Relaxed structures: NiP2

In NiP2, every Ni atom was replaced by Co, Pd or Pt. Each began in the structure of NiP2, and the atoms and the lattice relaxed within its symmetry.

CoP2 (Pa-3), unstable to distortion according to a learned potential, relaxed in PBEsol (VASP):
{"group": "Pa-3", "cell": {"a": 5.365}, "sites": [["Co", "4a", 0, 0, 0], ["P", "8c", 0.1185, 0.6185, 0.8815]]}

CoP2 (Pa-3), unstable to distortion according to a learned potential, relaxed in LDA (GPAW):
{"group": "Pa-3", "cell": {"a": 5.34}, "sites": [["Co", "4a", 0, 0, 0], ["P", "8c", 0.1188, 0.6188, 0.8812]]}

CoP2 (Pa-3), unstable to distortion according to a learned potential, relaxed in SCAN (VASP):
{"group": "Pa-3", "cell": {"a": 5.39}, "sites": [["Co", "4a", 0, 0, 0], ["P", "8c", 0.1163, 0.6162, 0.8838]]}

PdP2 (Pa-3), relaxed in r2SCAN (VASP):
{"group": "Pa-3", "cell": {"a": 5.738}, "sites": [["P", "8c", 0.109, 0.609, 0.891], ["Pd", "4a", 0, 0, 0]]}

PdP2 (Pa-3), relaxed in PBEsol (VASP):
{"group": "Pa-3", "cell": {"a": 5.695}, "sites": [["P", "8c", 0.1105, 0.6105, 0.8895], ["Pd", "4a", 0, 0, 0]]}

PdP2 (Pa-3), held on the lattice of NiP2, relaxed in r2SCAN (VASP):
{"group": "Pa-3", "cell": {"a": 5.435}, "sites": [["P", "8c", 0.1111, 0.6111, 0.8889], ["Pd", "4a", 0, 0, 0]]}

PdP2 (Pa-3), held on the lattice of NiP2, relaxed in PBEsol (VASP):
{"group": "Pa-3", "cell": {"a": 5.397}, "sites": [["P", "8c", 0.1123, 0.6123, 0.8877], ["Pd", "4a", 0, 0, 0]]}
